Computed properties of Ba2NbSnO6 (Fm-3m)

This crystal was modelled from SrHfO3 (Pm-3m) by replacing Sr by Ba, then replacing 50% of the Hf by Sn in an ordered pattern, then replacing Hf by Nb.

Structure relaxed by PBE in the program ABINIT. Relaxed separately: the machine-learned potential MACE-MPA-0.

Computing times, on virtual CPUs of a shared server
Method | k-points | One run
PBE (ABINIT) | 7×7×7 | 4.4 min on 16 CPUs
r2SCAN (VASP) | 7×7×7 | not given
MACE-MPA-0 | n/a | 1.5 s on 1 CPU
One run is the wall time to compute the 10-atom cell from scratch, at fixed geometry with those k-points, plus any analysis of its bands, orbitals and charges, which differs between methods.

A machine-learned potential finds that this structure, once disturbed, distorts and gains at least 46 meV per atom. The density of states is a broadened average over interpolated bands, and can be 20% or more from the value at the Fermi level itself.

data_Ba2NbSnO6
_symmetry_space_group_name_H-M 'Fm-3m'
_symmetry_Int_Tables_number 225
_cell_length_a 8.491
_cell_length_b 8.491
_cell_length_c 8.491
_cell_angle_alpha 90
_cell_angle_beta 90
_cell_angle_gamma 90
loop_
_atom_site_label
_atom_site_fract_x
_atom_site_fract_y
_atom_site_fract_z
O1 0 0 0.264
Ba1 0.25 0.25 0.25
Sn1 0 0 0
Nb1 0 0 0.5

At 0 K, MACE-MPA-0 finds no imaginary vibration in a supercell of 80 atoms.

Formation energy (eV/atom): PBE gives −2.451, MACE-MPA-0 gives −2.598
Volume per atom (Å³): PBE gives 15.31, MACE-MPA-0 gives 14.86
Bulk modulus (GPa): MACE-MPA-0 gives 84
Density of states at E_F (states/eV per atom): PBE gives 0.19

It has no band gap in PBE, and the states at the Fermi level are mainly O p and Sn s.